Relaxed structures: Zn3GaO4

One point defect at a time was put into Zn3GaO4: Ga-on-Zn antisite (site 1 of 2); Ga-on-Zn antisite (site 2 of 2); H interstitial. The perfect cell has 32 atoms. Its lattice was held, and the atoms relaxed.

A neutral Ga-on-Zn antisite (site 1 of 2) in Zn3GaO4 (I-42m), 32-atom cell, relaxed in r2SCAN:
32
Lattice="-4.5985 -4.5985 0 4.5985 -4.5985 0 0 -4.5985 9.1788" pbc="T T T"
Ga 2.241 -6.956 0.032
O 3.489 -5.708 0.899
O -1.253 -5.852 1.075
O 1.172 -3.427 1.087
O 1.708 -7.489 1.724
Zn 2.319 -4.656 2.22
Zn -0.058 -2.28 2.22
Zn -0.013 -6.85 2.33
Zn -2.251 -4.611 2.33
O -1.119 -8.12 3.45
O -3.521 -5.717 3.45
O 1.104 -5.609 3.547
O -1.01 -3.495 3.547
Ga -0.047 -9.244 4.541
Zn 2.291 -6.906 4.517
Zn -2.316 -6.915 4.559
Ga 0.019 -4.58 4.649
O 1.068 -8.13 5.586
O -1.121 -10.318 5.68
O -3.494 -8.092 5.74
O -1.107 -5.706 5.678
Zn 2.196 -9.26 6.817
Zn -0.063 -7.001 6.817
Zn -0.039 -11.509 6.909
Zn -2.312 -9.236 6.909
O 3.243 -8.028 7.947
O 1.169 -5.954 7.947
O 1.178 -10.429 8.085
O -1.231 -8.019 8.085
Ga -4.455 -9.054 9.112
Ga 2.248 -6.949 9.138
Zn -0.035 -9.232 9.175

A neutral Ga-on-Zn antisite (site 1 of 2) in Zn3GaO4 (I-42m), 32-atom cell, relaxed in PBEsol:
32
Lattice="-4.5926 -4.5926 0 4.5926 -4.5926 0 0 -4.5926 9.1709" pbc="T T T"
Ga 2.259 -6.926 0.031
O 3.479 -5.707 0.945
O -1.244 -5.837 1.077
O 1.167 -3.426 1.091
O 1.649 -7.537 1.674
Zn 2.313 -4.64 2.227
Zn -0.048 -2.28 2.227
Zn -0.024 -6.84 2.331
Zn -2.247 -4.617 2.331
O -1.124 -8.104 3.449
O -3.511 -5.717 3.449
O 1.107 -5.616 3.529
O -1.023 -3.486 3.529
Ga -0.047 -9.232 4.541
Zn 2.289 -6.897 4.522
Zn -2.311 -6.904 4.561
Ga 0.018 -4.575 4.635
O 1.071 -8.114 5.588
O -1.123 -10.309 5.683
O -3.485 -8.078 5.731
O -1.109 -5.702 5.674
Zn 2.199 -9.243 6.809
Zn -0.057 -6.986 6.809
Zn -0.033 -11.495 6.903
Zn -2.31 -9.219 6.903
O 3.243 -8.011 7.933
O 1.174 -5.942 7.933
O 1.177 -10.407 8.074
O -1.222 -8.008 8.074
Ga -4.438 -9.031 9.11
Ga 2.247 -6.938 9.13
Zn -0.033 -9.218 9.166

A neutral Ga-on-Zn antisite (site 1 of 2) in Zn3GaO4 (I-42m), 32-atom cell, relaxed in r2SCAN+D4:
32
Lattice="-4.5835 -4.5835 0 4.5835 -4.5835 0 0 -4.5835 9.1498" pbc="T T T"
Ga 2.221 -6.946 0.029
O 3.48 -5.688 0.88
O -1.247 -5.831 1.074
O 1.166 -3.418 1.087
O 1.72 -7.447 1.739
Zn 2.313 -4.649 2.207
Zn -0.066 -2.271 2.207
Zn -0.013 -6.829 2.322
Zn -2.246 -4.597 2.322
O -1.118 -8.094 3.436
O -3.511 -5.702 3.436
O 1.099 -5.587 3.537
O -1.004 -3.485 3.537
Ga -0.048 -9.215 4.525
Zn -2.309 -6.893 4.542
Zn 2.282 -6.885 4.495
Ga 0.02 -4.564 4.639
O 1.065 -8.102 5.567
O -1.12 -10.288 5.66
O -3.48 -8.063 5.726
O -1.106 -5.689 5.662
Zn 2.189 -9.229 6.795
Zn -0.062 -6.978 6.795
Zn -0.041 -11.469 6.887
Zn -2.302 -9.208 6.887
O 3.239 -8.007 7.927
O 1.16 -5.929 7.927
O 1.172 -10.392 8.057
O -1.224 -7.996 8.057
Zn -0.034 -9.201 9.147
Ga -4.435 -9.019 9.087
Ga 2.24 -6.927 9.112

A neutral Ga-on-Zn antisite (site 2 of 2) in Zn3GaO4 (I-42m), 32-atom cell, relaxed in r2SCAN:
{"group": "I-4", "cell": {"a": 6.503, "c": 18.358}, "sites": [["Ga", "2b", 0, 0, 0.5], ["Ga", "8g", 0.2482, 0.2497, 0.1256], ["O", "8g", 0.0114, 0.7494, 0.3152], ["O", "8g", 0.0115, 0.2496, 0.0651], ["O", "8g", 0.0115, 0.75, 0.815], ["O", "8g", 0.0122, 0.2429, 0.5632], ["Zn", "2a", 0, 0, 0], ["Zn", "2c", 0, 0.5, 0.25], ["Zn", "2d", 0, 0.5, 0.75], ["Zn", "4e", 0, 0, 0.2503], ["Zn", "4f", 0, 0.5, 0.0008], ["Zn", "8g", 0.2483, 0.7509, 0.1257]]}

A neutral Ga-on-Zn antisite (site 2 of 2) in Zn3GaO4 (I-42m), 32-atom cell, relaxed in PBEsol:
{"group": "I-4", "cell": {"a": 6.495, "c": 18.342}, "sites": [["Ga", "2b", 0, 0, 0.5], ["Ga", "8g", 0.2481, 0.2495, 0.1257], ["O", "8g", 0.01, 0.7501, 0.8146], ["O", "8g", 0.0102, 0.2494, 0.0648], ["O", "8g", 0.0103, 0.7494, 0.3148], ["O", "8g", 0.0107, 0.2444, 0.5632], ["Zn", "2a", 0, 0, 0], ["Zn", "2c", 0, 0.5, 0.25], ["Zn", "2d", 0, 0.5, 0.75], ["Zn", "4e", 0, 0, 0.2503], ["Zn", "4f", 0, 0.5, 0.0009], ["Zn", "8g", 0.2483, 0.7506, 0.1257]]}

A neutral Ga-on-Zn antisite (site 2 of 2) in Zn3GaO4 (I-42m), 32-atom cell, relaxed in r2SCAN+D4:
{"group": "I-4", "cell": {"a": 6.482, "c": 18.3}, "sites": [["Ga", "2b", 0, 0, 0.5], ["Ga", "8g", 0.2482, 0.2498, 0.1256], ["O", "8g", 0.0111, 0.7494, 0.3151], ["O", "8g", 0.0113, 0.2497, 0.065], ["O", "8g", 0.0114, 0.75, 0.8149], ["O", "8g", 0.0119, 0.2428, 0.5632], ["Zn", "2a", 0, 0, 0], ["Zn", "2c", 0, 0.5, 0.25], ["Zn", "2d", 0, 0.5, 0.75], ["Zn", "4e", 0, 0, 0.2504], ["Zn", "4f", 0, 0.5, 0.0007], ["Zn", "8g", 0.2483, 0.751, 0.1257]]}

A neutral H interstitial in Zn3GaO4 (I-42m), 32-atom cell, relaxed in r2SCAN:
33
Lattice="-4.5985 -4.5985 0 4.5985 -4.5985 0 0 -4.5985 9.1788" pbc="T T T"
Zn -0.003 -4.603 0.049
Ga 2.176 -6.783 0.111
O 1.174 -8.087 1.103
O -1.324 -5.777 1.098
O 3.481 -5.78 1.103
O 1.171 -3.282 1.098
H 1.099 -5.706 1.191
Zn 0.018 -6.818 2.246
Zn 2.212 -4.625 2.246
Zn -2.338 -4.597 2.331
Zn -0.01 -2.269 2.331
O -1.131 -8.074 3.405
O -3.54 -5.665 3.533
O -1.12 -3.487 3.505
O 1.072 -5.678 3.62
Ga -0.066 -9.139 4.57
Zn -2.311 -6.894 4.568
Ga -0.037 -4.569 4.639
Zn 2.279 -6.885 4.65
O -1.134 -10.228 5.703
O -3.521 -8.067 5.705
O 1.023 -8.071 5.703
O -1.138 -5.684 5.705
Zn -0.052 -11.47 6.862
Zn 2.265 -9.154 6.862
Zn -2.3 -9.114 6.932
Zn -0.091 -6.905 6.932
O 1.178 -10.383 7.976
O 1.169 -5.775 8.026
O 3.359 -7.966 8.088
O -1.275 -7.93 8.2
Zn 4.582 -9.189 9.145
Ga 2.244 -6.851 9.148

A neutral H interstitial in Zn3GaO4 (I-42m), 32-atom cell, relaxed in PBEsol:
33
Lattice="-4.5926 -4.5926 0 4.5926 -4.5926 0 0 -4.5926 9.1709" pbc="T T T"
Zn -0.005 -4.596 0.045
Ga 2.173 -6.774 0.11
O 1.167 -8.081 1.109
O -1.316 -5.765 1.101
O 3.48 -5.767 1.109
O 1.165 -3.284 1.101
H 1.095 -5.696 1.19
Zn 0.016 -6.812 2.247
Zn 2.212 -4.617 2.247
Zn -2.335 -4.592 2.329
Zn -0.009 -2.265 2.329
O -1.135 -8.058 3.399
O -3.529 -5.664 3.528
O -1.124 -3.476 3.498
O 1.075 -5.675 3.61
Ga -0.065 -9.128 4.567
Zn -2.307 -6.886 4.565
Zn 2.276 -6.877 4.645
Ga -0.038 -4.563 4.634
O -1.138 -10.221 5.704
O -3.511 -8.053 5.703
O 1.028 -8.055 5.704
O -1.141 -5.683 5.703
Zn -0.051 -11.457 6.856
Zn -2.297 -9.103 6.925
Zn 2.264 -9.142 6.856
Zn -0.09 -6.896 6.925
O 1.169 -10.362 7.964
O 1.162 -5.763 8.014
O 3.361 -7.961 8.075
O -1.269 -7.924 8.188
Zn 4.577 -9.178 9.138
Ga 2.242 -6.842 9.14

A neutral H interstitial in Zn3GaO4 (I-42m), 32-atom cell, relaxed in r2SCAN+D4:
33
Lattice="-4.5835 -4.5835 0 4.5835 -4.5835 0 0 -4.5835 9.1498" pbc="T T T"
Zn -0.003 -4.588 0.048
Ga 2.168 -6.759 0.112
O 1.169 -8.063 1.101
O -1.32 -5.758 1.095
O 3.471 -5.76 1.101
O 1.166 -3.272 1.095
H 1.095 -5.686 1.188
Zn 0.018 -6.796 2.24
Zn 2.204 -4.61 2.24
Zn -2.33 -4.582 2.325
Zn -0.01 -2.262 2.325
O -1.128 -8.047 3.392
O -3.528 -5.647 3.523
O -1.116 -3.475 3.493
O 1.07 -5.662 3.609
Ga -0.067 -9.109 4.554
Zn -2.303 -6.872 4.553
Zn 2.273 -6.865 4.637
Ga -0.037 -4.555 4.626
O -1.131 -10.194 5.686
O -3.507 -8.04 5.687
O 1.019 -8.044 5.686
O -1.135 -5.668 5.687
Zn -0.053 -11.433 6.839
Zn 2.258 -9.123 6.839
Zn -2.291 -9.083 6.911
Zn -0.092 -6.884 6.911
O 1.174 -10.349 7.948
O 1.164 -5.756 7.998
O 3.35 -7.941 8.062
O -1.271 -7.904 8.177
Zn 4.568 -9.159 9.114
Ga 2.237 -6.829 9.118
